Relaxed structures: Sr2Pt4CuAl3

In Sr2Pt4CuAl3, one Cu atom in 4 was replaced by Li or Ni. All runs used one cell of 40 atoms, in which the atoms and the lattice relaxed.

Sr2Pt4CuAl3 (P-4m2), relaxed in PBEsol:
{"group": "P-4m2", "cell": {"a": 4.288, "c": 10.313}, "sites": [["Al", "1d", 0, 0, 0.5], ["Al", "2g", 0, 0.5, 0.1246], ["Cu", "1c", 0.5, 0.5, 0.5], ["Pt", "1a", 0, 0, 0], ["Pt", "1b", 0.5, 0.5, 0], ["Pt", "2g", 0, 0.5, 0.3661], ["Sr", "2g", 0, 0.5, 0.746]]}

Sr2Pt4CuAl3 (P-4m2), relaxed in HSE06:
{"group": "P-4m2", "cell": {"a": 4.341, "c": 10.299}, "sites": [["Al", "1d", 0, 0, 0.5], ["Al", "2g", 0, 0.5, 0.122], ["Cu", "1c", 0.5, 0.5, 0.5], ["Pt", "1a", 0, 0, 0], ["Pt", "1b", 0.5, 0.5, 0], ["Pt", "2g", 0, 0.5, 0.3645], ["Sr", "2g", 0, 0.5, 0.7463]]}

Sr2Pt4CuAl3 (P-4m2), relaxed in HSEsol:
{"group": "P-4m2", "cell": {"a": 4.294, "c": 10.253}, "sites": [["Al", "1d", 0, 0, 0.5], ["Al", "2g", 0, 0.5, 0.1228], ["Cu", "1c", 0.5, 0.5, 0.5], ["Pt", "1a", 0, 0, 0], ["Pt", "1b", 0.5, 0.5, 0], ["Pt", "2g", 0, 0.5, 0.3649], ["Sr", "2g", 0, 0.5, 0.7461]]}

Li substituting for Cu in Sr2Pt4CuAl3 (P-4m2), 1 in 4, relaxed in r2SCAN:
{"group": "I-4m2", "cell": {"a": 8.691, "c": 20.536}, "sites": [["Al", "8h", 0.2494, 0.2506, 0.25], ["Al", "8i", 0, 0.2497, 0.9387], ["Al", "8i", 0, 0.2502, 0.4392], ["Cu", "2c", 0, 0.5, 0.25], ["Cu", "4e", 0, 0, 0.2524], ["Li", "2d", 0, 0.5, 0.75], ["Pt", "2a", 0, 0, 0], ["Pt", "2b", 0, 0, 0.5], ["Pt", "4f", 0, 0.5, 0.5004], ["Pt", "8g", 0.2498, 0.2498, 0], ["Pt", "8i", 0, 0.2449, 0.8165], ["Pt", "8i", 0, 0.2512, 0.3174], ["Sr", "8i", 0, 0.2499, 0.6262], ["Sr", "8i", 0, 0.2512, 0.1266]]}

Li substituting for Cu in Sr2Pt4CuAl3 (P-4m2), 1 in 4, relaxed in PBEsol:
{"group": "I-4m2", "cell": {"a": 8.584, "c": 20.642}, "sites": [["Al", "8h", 0.2489, 0.2511, 0.25], ["Al", "8i", 0, 0.2498, 0.9375], ["Al", "8i", 0, 0.2503, 0.4383], ["Cu", "2c", 0, 0.5, 0.25], ["Cu", "4e", 0, 0, 0.2524], ["Li", "2d", 0, 0.5, 0.75], ["Pt", "2a", 0, 0, 0], ["Pt", "2b", 0, 0, 0.5], ["Pt", "4f", 0, 0.5, 0.5005], ["Pt", "8g", 0.2497, 0.2497, 0], ["Pt", "8i", 0, 0.2452, 0.8166], ["Pt", "8i", 0, 0.2513, 0.3177], ["Sr", "8i", 0, 0.2498, 0.6264], ["Sr", "8i", 0, 0.251, 0.1268]]}

Li substituting for Cu in Sr2Pt4CuAl3 (P-4m2), 1 in 4, relaxed in HSE06:
{"group": "I-4m2", "cell": {"a": 8.687, "c": 20.611}, "sites": [["Al", "8h", 0.2489, 0.2511, 0.25], ["Al", "8i", 0, 0.2497, 0.9386], ["Al", "8i", 0, 0.2505, 0.4396], ["Cu", "2c", 0, 0.5, 0.25], ["Cu", "4e", 0, 0, 0.2519], ["Li", "2d", 0, 0.5, 0.75], ["Pt", "2a", 0, 0, 0], ["Pt", "2b", 0, 0, 0.5], ["Pt", "4f", 0, 0.5, 0.5006], ["Pt", "8g", 0.2496, 0.2496, 0], ["Pt", "8i", 0, 0.2474, 0.817], ["Pt", "8i", 0, 0.2512, 0.3184], ["Sr", "8i", 0, 0.2494, 0.6263], ["Sr", "8i", 0, 0.251, 0.1267]]}

Li substituting for Cu in Sr2Pt4CuAl3 (P-4m2), 1 in 4, relaxed in HSEsol:
{"group": "I-4m2", "cell": {"a": 8.592, "c": 20.532}, "sites": [["Al", "8h", 0.2487, 0.2513, 0.25], ["Al", "8i", 0, 0.2496, 0.9382], ["Al", "8i", 0, 0.2505, 0.4391], ["Cu", "2c", 0, 0.5, 0.25], ["Cu", "4e", 0, 0, 0.2521], ["Li", "2d", 0, 0.5, 0.75], ["Pt", "2a", 0, 0, 0], ["Pt", "2b", 0, 0, 0.5], ["Pt", "4f", 0, 0.5, 0.5007], ["Pt", "8g", 0.2496, 0.2496, 0], ["Pt", "8i", 0, 0.2466, 0.8169], ["Pt", "8i", 0, 0.2512, 0.3183], ["Sr", "8i", 0, 0.2495, 0.6264], ["Sr", "8i", 0, 0.251, 0.1268]]}

Ni substituting for Cu in Sr2Pt4CuAl3 (P-4m2), 1 in 4, relaxed in r2SCAN:
{"group": "I-4m2", "cell": {"a": 8.665, "c": 20.544}, "sites": [["Al", "8h", 0.2481, 0.2519, 0.75], ["Al", "8i", 0, 0.2498, 0.9388], ["Al", "8i", 0, 0.25, 0.4383], ["Cu", "2c", 0, 0.5, 0.25], ["Cu", "4e", 0, 0, 0.2483], ["Ni", "2d", 0, 0.5, 0.75], ["Pt", "2a", 0, 0, 0], ["Pt", "2b", 0, 0, 0.5], ["Pt", "4f", 0, 0.5, 0.0003], ["Pt", "8g", 0.2497, 0.2497, 0.5], ["Pt", "8i", 0, 0.2491, 0.3162], ["Pt", "8i", 0, 0.254, 0.8172], ["Sr", "8i", 0, 0.2492, 0.1272], ["Sr", "8i", 0, 0.2501, 0.6267]]}

Ni substituting for Cu in Sr2Pt4CuAl3 (P-4m2), 1 in 4, relaxed in PBEsol:
{"group": "I-4m2", "cell": {"a": 8.446, "c": 21.096}, "sites": [["Al", "8h", 0.2478, 0.2522, 0.75], ["Al", "8i", 0, 0.2501, 0.4357], ["Al", "8i", 0, 0.2501, 0.9362], ["Cu", "2c", 0, 0.5, 0.25], ["Cu", "4e", 0, 0, 0.2485], ["Ni", "2d", 0, 0.5, 0.75], ["Pt", "2a", 0, 0, 0], ["Pt", "2b", 0, 0, 0.5], ["Pt", "4f", 0, 0.5, 0.0002], ["Pt", "8g", 0.2498, 0.2498, 0.5], ["Pt", "8i", 0, 0.2492, 0.3172], ["Pt", "8i", 0, 0.2535, 0.8182], ["Sr", "8i", 0, 0.2491, 0.1287], ["Sr", "8i", 0, 0.2499, 0.6281]]}

Ni substituting for Cu in Sr2Pt4CuAl3 (P-4m2), 1 in 4, relaxed in HSE06:
{"group": "I-4m2", "cell": {"a": 8.667, "c": 20.598}, "sites": [["Al", "8h", 0.2475, 0.2525, 0.75], ["Al", "8i", 0, 0.2498, 0.9391], ["Al", "8i", 0, 0.2499, 0.4385], ["Cu", "2c", 0, 0.5, 0.25], ["Cu", "4e", 0, 0, 0.2482], ["Ni", "2d", 0, 0.5, 0.75], ["Pt", "2a", 0, 0, 0], ["Pt", "2b", 0, 0, 0.5], ["Pt", "4f", 0, 0.5, 0.0003], ["Pt", "8g", 0.2497, 0.2497, 0.5], ["Pt", "8i", 0, 0.2489, 0.3171], ["Pt", "8i", 0, 0.2547, 0.8182], ["Sr", "8i", 0, 0.2489, 0.1274], ["Sr", "8i", 0, 0.2503, 0.6269]]}

Ni substituting for Cu in Sr2Pt4CuAl3 (P-4m2), 1 in 4, relaxed in HSEsol:
{"group": "I-4m2", "cell": {"a": 8.55, "c": 20.589}, "sites": [["Al", "8h", 0.2474, 0.2526, 0.75], ["Al", "8i", 0, 0.2499, 0.9384], ["Al", "8i", 0, 0.2499, 0.4377], ["Cu", "2c", 0, 0.5, 0.25], ["Cu", "4e", 0, 0, 0.2481], ["Ni", "2d", 0, 0.5, 0.75], ["Pt", "2a", 0, 0, 0], ["Pt", "2b", 0, 0, 0.5], ["Pt", "4f", 0, 0.5, 0.0004], ["Pt", "8g", 0.2496, 0.2496, 0.5], ["Pt", "8i", 0, 0.2489, 0.317], ["Pt", "8i", 0, 0.2545, 0.8182], ["Sr", "8i", 0, 0.2488, 0.1278], ["Sr", "8i", 0, 0.2503, 0.6273]]}
